Relaxed structures: HfSnO4

In HfSnO4, every Hf atom was replaced by Ge or Zr. Each began in the structure of HfSnO4, and the atoms and the lattice relaxed within its symmetry.

GeSnO4 (P-4m2), unstable to distortion according to a learned potential, relaxed in PBE (VASP):
{"group": "P-4m2", "cell": {"a": 3.416, "c": 5.755}, "sites": [["Ge", "1c", 0.5, 0.5, 0.5], ["O", "2g", 0, 0.5, 0.1741], ["O", "2g", 0, 0.5, 0.6432], ["Sn", "1a", 0, 0, 0]]}

ZrSnO4 (P-4m2), unstable to distortion according to a learned potential, relaxed in PBE (VASP):
{"group": "P-4m2", "cell": {"a": 3.612, "c": 5.437}, "sites": [["O", "2g", 0, 0.5, 0.1837], ["O", "2g", 0, 0.5, 0.6794], ["Sn", "1a", 0, 0, 0], ["Zr", "1c", 0.5, 0.5, 0.5]]}

GeSnO4 (P-4m2), held on the lattice of HfSnO4, relaxed in PBE (VASP):
{"group": "P-4m2", "cell": {"a": 3.594, "c": 5.404}, "sites": [["Ge", "1c", 0.5, 0.5, 0.5], ["O", "2g", 0, 0.5, 0.1748], ["O", "2g", 0, 0.5, 0.6538], ["Sn", "1a", 0, 0, 0]]}
